Hexagonal SbTaP2Cl2 from first principles

This crystal was derived from SbTaAs2Cl2 (P-6m2; itself made from NbSe2 by substitution) by replacing As by P.

GPAW relaxed the cell in PBE+D3(BJ), with GPAW's PBE PAW data sets, plane waves to 550 eV, Gaussian smearing of 0.1 eV, D3(BJ) dispersion.

Computing times, on virtual CPUs of a shared server
Method | k-points | One run
PBE+D3(BJ) (GPAW) | 14×14×3 | 2.2 min on 2 CPUs
r2SCAN (VASP) | 14×14×3 | not given
One run is the wall time to compute the 6-atom cell from scratch, at fixed geometry with those k-points, plus any analysis of its bands, orbitals and charges, which differs between methods.

The cell's proportions changed by 29% as it relaxed. A machine-learned potential finds that this structure, once disturbed, distorts and gains at least 114 meV per atom. The density of states is a broadened average over interpolated bands, and can be 20% or more from the value at the Fermi level itself. The formation energy's elemental references include orthorhombic P.

The crystal is hexagonal (P-6m2). Its primitive cell in JSON:
{"lattice_angstrom": [[3.6806, 0.0, 0.0], [-1.8403, 3.1875, 0.0], [0.0, 0.0, 11.741]], "species": ["Cl", "Cl", "P", "P", "Sb", "Ta"], "fractional": [[0.3333, 0.6667, 0.8309], [0.3333, 0.6667, 0.1691], [0.6667, 0.3333, 0.3964], [0.6667, 0.3333, 0.6036], [0.0, 0.0, 0.0], [0.0, 0.0, 0.5]]}

Method | Formation energy (eV/atom) | Volume per atom (Å³) | Density of states at E_F (states/eV per atom)
PBE+D3(BJ) | −0.311 | 22.96 | 0.61

It has no band gap in PBE+D3(BJ).